Relaxed structures: TiSi

Films of TiSi with (010) faces were cut to different thicknesses. Each has the bulk's composition, and bare surfaces. The in-plane lattice was held at the bulk's, and all atoms relaxed.

The (010) surface of TiSi (Cmmm), 8.3 Å film, relaxed in PBEsol (Quantum ESPRESSO):
8
Lattice="3.6066 0 0 0 3.789 0 0 0 19.1966" pbc="T T F"
Ti 1.803 0 6.518
Si 0 1.894 6.634
Si 1.803 1.894 8.545
Ti 0 0 8.561
Ti 1.803 0 10.635
Si 0 1.894 10.652
Si 1.803 1.894 12.562
Ti 0 0 12.678
